Orthorhombic MnNiS2 from first principles

This crystal was modelled from MnNiS2 (R-3m; itself made from MnS by substitution) by rearranging the Mn and Ni atoms into a pattern of space group Imma.

The DFT code relaxed the cell in LDA, with the DFT code's soft PAW datasets, plane waves to 420 eV, Gaussian smearing of 0.1 eV. A copy was also relaxed with the machine-learned potential MACE-MPA-0.

Computing times, on virtual CPUs of a shared Intel Xeon (Granite Rapids) server
Method | k-points | One run
LDA | 7×7×7 | 1.9 min on 8 CPUs
MACE-MPA-0 | n/a | under 1 s on 1 CPU
One run is the wall time to compute the 16-atom cell from scratch, at fixed geometry with those k-points, plus any analysis of its bands, orbitals and charges, which differs between methods.

The density of states is a broadened average over interpolated bands, and can be 20% or more from the value at the Fermi level itself. The formation energy's elemental references include antiferromagnetic fcc Mn and the S8 molecule. Bulk MnNiS2 (Imma order) was computed with parallel spins. At its relaxed geometry under LDA, the lower of two antiparallel starts ends about 20 meV per magnetic atom higher, and no other order was tried. The k-mesh alone can make changes of about 3% in the density of states, so its trend here is hardly resolved.

Method | Formation energy (eV/atom) | Spin moment per atom (μB) | Volume per atom (Å³) | Density of states within 0.4 eV of E_F (states/eV per atom)
LDA | −0.412 | 0.79 | 13.02 | 0.71
MACE-MPA-0 | −0.360 | n/a | 14.78 | n/a

It has no band gap in LDA, and the states at the Fermi level are mainly Mn d and Ni d. r2SCAN in a DFT program has no result, as it didn't converge within the allowed steps. The hybrid HSE06 in a DFT program has no result, as its electronic state failed the program's own checks.

At 0 K, MACE-MPA-0 finds it unstable, with imaginary vibration at the zone centre (down to 52i cm⁻¹). In LDA another ordering, of space group P4/mmm, lies 4 meV/atom lower.

The crystal is orthorhombic (Imma). Its primitive cell in POSCAR format:
MnNiS2
1.0
3.3271 5.7608 -0.0101
3.3254 -5.7538 -0.0043
-3.3281 1.9184 -5.4313
S Mn Ni
8 4 4
Direct
0.2567 0.0098 0.7629
0.2597 0.5129 0.766
0.7483 0.0062 0.7642
0.7483 0.5062 0.7642
0.258 0.0062 0.2545
0.258 0.5062 0.2545
0.7496 0.0027 0.2558
0.7465 0.4996 0.2527
0.0031 0.0062 0.5094
0.0031 0.5062 0.5094
0.5031 0.0062 0.5094
0.0031 0.0062 0.0094
0.5031 0.5062 0.5094
0.0031 0.5062 0.0094
0.5031 0.0062 0.0094
0.5031 0.5062 0.0094